LiTaNb2O8 (Cm)

LiTaNb2O8 was built from LiNb3O8 (Cm) by replacing 33.3% of the Nb by Ta in an ordered pattern.

Structure relaxed by r2SCAN in our DFT code. Also run on that structure: the hybrid HSE06 (VASP). Relaxed separately: PBEsol (our DFT code).

Computing times, on virtual CPUs of a shared AMD EPYC server
Method | k-points | One run
r2SCAN (our DFT code) | 7×7×4 | 82 s on 1 CPU
PBEsol (our DFT code) | 7×7×4 | 62 s on 1 CPU
r2SCAN+D3(BJ)-ATM (our DFT code) | 7×7×4 | 59 s on 1 CPU
SCAN+rVV10 (VASP) | 7×7×4 | not given
DD-r2SCANH (VASP) | 4×4×2 | not given
HSE06 (VASP) | 4×4×2 | not given
One run is the wall time to compute the 12-atom cell from scratch, at fixed geometry with those k-points, plus any analysis of its bands, orbitals and charges, which differs between methods. One run of DD-r2SCANH (VASP) leaves out the run for its permittivity.

A static permittivity above about 25 can be sensitive to the pseudopotential for Ta. Programs then differ by 10 to 40%, and two that agree can share an error.

The crystal is monoclinic, Cm (No. 8), with a = 12.966 Å, b = 3.832 Å, c = 6.768 Å, β = 108.0°. Its sites are Li 2a (0.9961, 0, 0.993); O 2a (0.9535, 0, 0.707), 2a (0.8650, 0, 0.091), 2a (0.7635, 0, 0.368), 2a (0.6819, 0, 0.696), 2a (0.5753, 0, 0.097), 2a (0.4555, 0, 0.405), 2a (0.1955, 0, 0.013), 2a (0.0790, 0, 0.398); Ta 2a (0.9203, 0, 0.436); Nb 2a (0.7160, 0, 0.985), 2a (0.6185, 0, 0.388).

At 0 K, r2SCAN finds no imaginary vibration at the zone centre. Its r2SCAN energy of mixing from LiNb3O8 and LiTa3O8 in the Cm structure is +8 meV/atom.

Property | r2SCAN | HSE06 | PBEsol
Band gap (eV) | 2.88 | 3.86 | 2.44
Formation energy (eV/atom) | −2.847 | n/a | −2.670
Volume per atom (Å³) | 13.32 | n/a | 13.26
Mean static permittivity | 27.1 | n/a | 29.0
Bulk modulus (GPa) | n/a | n/a | 124
Long-wavelength refractive index | 2.10 | n/a | 2.20

In r2SCAN the gap is indirect; the valence edge is mainly O p; the conduction edge is mainly Nb d.